Relaxed structures: MgPd2Zn

In MgPd2Zn, a fraction x of the Pd atoms was replaced by Au. Every composition used one cell of 12 atoms with 6 of these sites, and the atoms and the lattice relaxed.

MgPd2Zn (Immm), relaxed in PBEsol:
{"group": "Immm", "cell": {"a": 4.106, "b": 4.125, "c": 6.837}, "sites": [["Mg", "2a", 0, 0, 0], ["Pd", "4j", 0, 0.5, 0.2496], ["Zn", "2c", 0, 0, 0.5]]}

Mg3Pd5AuZn3 (Imm2), relaxed in r2SCAN:
{"group": "Imm2", "cell": {"a": 4.124, "b": 12.332, "c": 7.057}, "sites": [["Au", "2a", 0, 0, 0.25], ["Mg", "2b", 0, 0.5, 0.0091], ["Mg", "4d", 0, 0.1687, 0.9952], ["Pd", "2a", 0, 0, 0.7503], ["Pd", "4d", 0, 0.3311, 0.2501], ["Pd", "4d", 0, 0.3365, 0.7497], ["Zn", "2b", 0, 0.5, 0.4876], ["Zn", "4d", 0, 0.1691, 0.5065]]}

Mg3Pd5AuZn3 (Imm2), relaxed in HSE06:
{"group": "Imm2", "cell": {"a": 4.149, "b": 12.398, "c": 7.074}, "sites": [["Au", "2b", 0, 0.5, 0.7502], ["Mg", "2a", 0, 0, 0.9893], ["Mg", "4d", 0, 0.3309, 0.0056], ["Pd", "2b", 0, 0.5, 0.2493], ["Pd", "4d", 0, 0.1626, 0.2505], ["Pd", "4d", 0, 0.1693, 0.7499], ["Zn", "2a", 0, 0, 0.5126], ["Zn", "4d", 0, 0.331, 0.4933]]}

Mg3Pd2Au4Zn3 (Imm2), relaxed in r2SCAN:
{"group": "Imm2", "cell": {"a": 4.472, "b": 13.463, "c": 6.314}, "sites": [["Au", "2a", 0, 0, 0.2505], ["Au", "2a", 0, 0, 0.7508], ["Au", "4d", 0, 0.3317, 0.2494], ["Mg", "2b", 0, 0.5, 0.9979], ["Mg", "4d", 0, 0.1684, 0.0011], ["Pd", "4d", 0, 0.3357, 0.7501], ["Zn", "2b", 0, 0.5, 0.5061], ["Zn", "4d", 0, 0.1696, 0.4968]]}

Mg3Pd2Au4Zn3 (Imm2), relaxed in HSE06:
{"group": "Imm2", "cell": {"a": 4.488, "b": 13.507, "c": 6.371}, "sites": [["Au", "2a", 0, 0, 0.2493], ["Au", "2a", 0, 0, 0.7503], ["Au", "4d", 0, 0.333, 0.7499], ["Mg", "2b", 0, 0.5, 0.0045], ["Mg", "4d", 0, 0.1692, 0.9976], ["Pd", "4d", 0, 0.3354, 0.2501], ["Zn", "2b", 0, 0.5, 0.4935], ["Zn", "4d", 0, 0.1695, 0.5036]]}

Mg3PdAu5Zn3 (Imm2), relaxed in HSE06:
{"group": "Imm2", "cell": {"a": 4.53, "b": 13.644, "c": 6.365}, "sites": [["Au", "2b", 0, 0.5, 0.7502], ["Au", "4d", 0, 0.1666, 0.7508], ["Au", "4d", 0, 0.1687, 0.2488], ["Mg", "2a", 0, 0, 0.995], ["Mg", "4d", 0, 0.3365, 0.0025], ["Pd", "2b", 0, 0.5, 0.25], ["Zn", "2a", 0, 0, 0.5075], ["Zn", "4d", 0, 0.3369, 0.4964]]}

MgAu2Zn (Immm), relaxed in PBEsol:
{"group": "Immm", "cell": {"a": 4.478, "b": 4.48, "c": 6.449}, "sites": [["Au", "4j", 0, 0.5, 0.2502], ["Mg", "2a", 0, 0, 0], ["Zn", "2c", 0, 0, 0.5]]}

MgAu2Zn (Immm), relaxed in r2SCAN:
{"group": "Immm", "cell": {"a": 4.502, "b": 4.505, "c": 6.484}, "sites": [["Au", "4j", 0, 0.5, 0.2502], ["Mg", "2a", 0, 0, 0], ["Zn", "2c", 0, 0, 0.5]]}

MgAu2Zn (Immm), relaxed in HSE06:
{"group": "Immm", "cell": {"a": 4.532, "b": 4.533, "c": 6.498}, "sites": [["Au", "4j", 0, 0.5, 0.2498], ["Mg", "2a", 0, 0, 0], ["Zn", "2c", 0, 0, 0.5]]}
